Computed properties of FeGaO4 (P21/c)

FeGaO4 was derived from RuGaO4 (P21/c) by replacing Ru by Fe.

Method
Structure relaxed by r2SCAN in the program VASP. Also run on that structure: the hybrid HSE06 (VASP). Relaxed separately: PBEsol (VASP) and the machine-learned potential MACE-MPA-0.

Computing times, on virtual CPUs of a shared Intel Xeon server
Method | k-points | One run
r2SCAN (VASP) | 6×7×6 | not given
PBEsol (VASP) | 6×7×6 | not given
rMS-RPBEl (VASP) | 6×7×6 | not given
HSE06 (VASP) | 3×4×3 | not given
MACE-MPA-0 | n/a | under 1 s on 1 CPU
PBEsol+DMFT (w2dynamics) | 8×8×8 | 17 min on 8 CPUs
One run is the wall time to compute the 12-atom cell from scratch, at fixed geometry with those k-points, plus any analysis of its bands, orbitals and charges, which differs between methods. DMFT's k-points and times are for primitive cells, which can have fewer atoms, and one run covers its bands and all the iterations of its loop.

The density of states is a broadened average over interpolated bands, and can be 20% or more from the value at the Fermi level itself. Bulk FeGaO4 was computed with parallel spins. At its relaxed geometry under PBEsol, one antiparallel start ends about 15 meV per magnetic atom lower, so the moment, gap and stability given are not the ground state's.

Properties
Property | Method and value
Band gap (eV) | r2SCAN gives 0.06, HSE06 gives 0.14, PBEsol gives 0.00
Formation energy (eV/atom) | r2SCAN gives −1.489, PBEsol gives −1.394
Spin moment per atom (μB) | r2SCAN gives 0.50, HSE06 gives 0.50, PBEsol gives 0.50
Volume per atom (Å³) | r2SCAN gives 9.53, PBEsol gives 9.49, MACE-MPA-0 gives 10.34
Bulk modulus (GPa) | MACE-MPA-0 gives 118
Density of states within 0.4 eV of E_F (states/eV per atom) | PBEsol gives 0.36

The r2SCAN gap is so narrow that the bands may be crossed or inverted. rMS-RPBEl in the program VASP disagrees on the density of states within 0.4 eV of E_F, giving 0.15 states/eV per atom. Dynamical mean-field theory (PBEsol+DMFT in w2dynamics; U = 7.2 eV and J = 0.82 eV on Fe d; a static U of 8 eV on O p) describes the paramagnet at 600 K. Such results depend on U and J, and a gap is typically 0.6 eV off. The paramagnet is an insulator, whose states are 18% Fe d just below the gap and 74% just above. It has a gap of about 0.9 eV and unscreened d moments of up to 2.8 μB.

Stability
At 0 K, MACE-MPA-0 finds no imaginary vibration in a supercell of 24 atoms.

Structure
Monoclinic, P21/c (No. 14), with a = 5.323 Å, b = 4.431 Å, c = 5.300 Å, β = 113.8°
O 4e (0.169, 0.183, 0.363), 4e (0.644, 0.284, 0.324)
Ga 2a (0, 0, 0)
Fe 2d (1/2, 0, 1/2)